Relaxed structures: Au2CoSn

The crystal structure of Au2CoSn was changed from P4/mmm to Fm-3m or F-43m. The composition was held, and the atoms and the lattice relaxed within each structure's symmetry.

Au2CoSn (P4/mmm), spin-polarized, unstable to distortion according to a learned potential, relaxed in r2SCAN (VASP):
{"group": "P4/mmm", "cell": {"a": 3.573, "c": 5.606}, "sites": [["Au", "2g", 0, 0, 0.2361], ["Co", "1c", 0.5, 0.5, 0], ["Sn", "1d", 0.5, 0.5, 0.5]]}

Au2CoSn (Fm-3m), spin-polarized, not the ground state, unstable to distortion according to a learned potential, relaxed in PBEsol (our DFT code):
{"group": "Fm-3m", "cell": {"a": 6.438}, "sites": [["Au", "8c", 0.25, 0.25, 0.25], ["Co", "4a", 0, 0, 0], ["Sn", "4b", 0, 0, 0.5]]}

Au2CoSn (Fm-3m), spin-polarized, not the ground state, unstable to distortion according to a learned potential, relaxed in optPBE-vdW (VASP):
{"group": "Fm-3m", "cell": {"a": 6.632}, "sites": [["Au", "8c", 0.25, 0.25, 0.25], ["Co", "4a", 0, 0, 0], ["Sn", "4b", 0, 0, 0.5]]}

Au2CoSn (Fm-3m), spin-polarized, not the ground state, unstable to distortion according to a learned potential, relaxed in rev-vdW-DF2 (VASP):
{"group": "Fm-3m", "cell": {"a": 6.512}, "sites": [["Au", "8c", 0.25, 0.25, 0.25], ["Co", "4a", 0, 0, 0], ["Sn", "4b", 0, 0, 0.5]]}

Au2CoSn (F-43m), spin-polarized, unstable to distortion according to a learned potential, relaxed in optPBE-vdW (VASP):
{"group": "F-43m", "cell": {"a": 6.575}, "sites": [["Au", "4a", 0, 0, 0], ["Au", "4c", 0.25, 0.25, 0.25], ["Co", "4b", 0, 0, 0.5], ["Sn", "4d", 0.25, 0.25, 0.75]]}

Au2CoSn (F-43m), spin-polarized, unstable to distortion according to a learned potential, relaxed in rev-vdW-DF2 (VASP):
{"group": "F-43m", "cell": {"a": 6.483}, "sites": [["Au", "4a", 0, 0, 0], ["Au", "4c", 0.25, 0.25, 0.25], ["Co", "4b", 0, 0, 0.5], ["Sn", "4d", 0.25, 0.25, 0.75]]}
